Relaxed structures: Sr3Ti2O7

Biaxial strain was applied to Sr3Ti2O7 in the (110) plane. Positive strain is tensile. The atoms and the rest of the lattice relaxed, so that the only stress is the imposed one.

Sr3Ti2O7 (I4/mmm), relaxed in r2SCAN (VASP):
{"group": "I4/mmm", "cell": {"a": 3.908, "c": 20.383}, "sites": [["O", "2b", 0, 0, 0.5], ["O", "4e", 0, 0, 0.3064], ["O", "8g", 0, 0.5, 0.0961], ["Sr", "2a", 0, 0, 0], ["Sr", "4e", 0, 0, 0.1844], ["Ti", "4e", 0, 0, 0.4025]]}

Sr3Ti2O7 (I4/mmm), -1.5% biaxial strain in the (110) plane, relaxed in r2SCAN (VASP):
{"group": "Fmmm", "cell": {"a": 5.444, "b": 5.58, "c": 20.078}, "sites": [["O", "4b", 0, 0, 0.5], ["O", "8i", 0, 0, 0.3056], ["O", "16j", 0.25, 0.25, 0.0961], ["Sr", "4a", 0, 0, 0], ["Sr", "8i", 0, 0, 0.1843], ["Ti", "8i", 0, 0, 0.4023]]}

Sr3Ti2O7 (I4/mmm), -1.5% biaxial strain in the (110) plane, relaxed in PBEsol (VASP):
{"group": "Fmmm", "cell": {"a": 5.419, "b": 5.556, "c": 19.95}, "sites": [["O", "4b", 0, 0, 0.5], ["O", "8i", 0, 0, 0.3051], ["O", "16j", 0.25, 0.25, 0.0962], ["Sr", "4a", 0, 0, 0], ["Sr", "8i", 0, 0, 0.1842], ["Ti", "8i", 0, 0, 0.402]]}

Sr3Ti2O7 (I4/mmm), -3% biaxial strain in the (110) plane, relaxed in r2SCAN (VASP):
{"group": "Fmmm", "cell": {"a": 5.361, "b": 5.636, "c": 19.772}, "sites": [["O", "4b", 0, 0, 0.5], ["O", "8i", 0, 0, 0.3048], ["O", "16j", 0.25, 0.25, 0.0962], ["Sr", "4a", 0, 0, 0], ["Sr", "8i", 0, 0, 0.1842], ["Ti", "8i", 0, 0, 0.4019]]}

Sr3Ti2O7 (I4/mmm), -3% biaxial strain in the (110) plane, relaxed in PBEsol (VASP):
{"group": "Fmmm", "cell": {"a": 5.337, "b": 5.614, "c": 19.646}, "sites": [["O", "4b", 0, 0, 0.5], ["O", "8i", 0, 0, 0.3043], ["O", "16j", 0.25, 0.25, 0.0962], ["Sr", "4a", 0, 0, 0], ["Sr", "8i", 0, 0, 0.1839], ["Ti", "8i", 0, 0, 0.4018]]}

Sr3Ti2O7 (I4/mmm), -4.5% biaxial strain in the (110) plane, relaxed in r2SCAN (VASP):
{"group": "Fmmm", "cell": {"a": 5.278, "b": 5.695, "c": 19.467}, "sites": [["O", "4b", 0, 0, 0.5], ["O", "8i", 0, 0, 0.304], ["O", "16j", 0.25, 0.25, 0.0961], ["Sr", "4a", 0, 0, 0], ["Sr", "8i", 0, 0, 0.1838], ["Ti", "8i", 0, 0, 0.4017]]}

Sr3Ti2O7 (I4/mmm), -4.5% biaxial strain in the (110) plane, relaxed in PBEsol (VASP):
{"group": "Fmmm", "cell": {"a": 5.254, "b": 5.676, "c": 19.343}, "sites": [["O", "4b", 0, 0, 0.5], ["O", "8i", 0, 0, 0.3035], ["O", "16j", 0.25, 0.25, 0.0961], ["Sr", "4a", 0, 0, 0], ["Sr", "8i", 0, 0, 0.1835], ["Ti", "8i", 0, 0, 0.4015]]}

Sr3Ti2O7 (I4/mmm), -4.5% biaxial strain in the (110) plane, other dimensions held, relaxed in r2SCAN (VASP):
{"group": "Fmmm", "cell": {"a": 5.278, "b": 5.527, "c": 19.467}, "sites": [["O", "4b", 0, 0, 0.5], ["O", "8i", 0, 0, 0.3038], ["O", "16j", 0.25, 0.25, 0.0961], ["Sr", "4a", 0, 0, 0], ["Sr", "8i", 0, 0, 0.1844], ["Ti", "8i", 0, 0, 0.4017]]}

Sr3Ti2O7 (I4/mmm), -4.5% biaxial strain in the (110) plane, other dimensions held, relaxed in PBEsol (VASP):
{"group": "Fmmm", "cell": {"a": 5.254, "b": 5.502, "c": 19.343}, "sites": [["O", "4b", 0, 0, 0.5], ["O", "8i", 0, 0, 0.3033], ["O", "16j", 0.25, 0.25, 0.0961], ["Sr", "4a", 0, 0, 0], ["Sr", "8i", 0, 0, 0.1841], ["Ti", "8i", 0, 0, 0.4015]]}
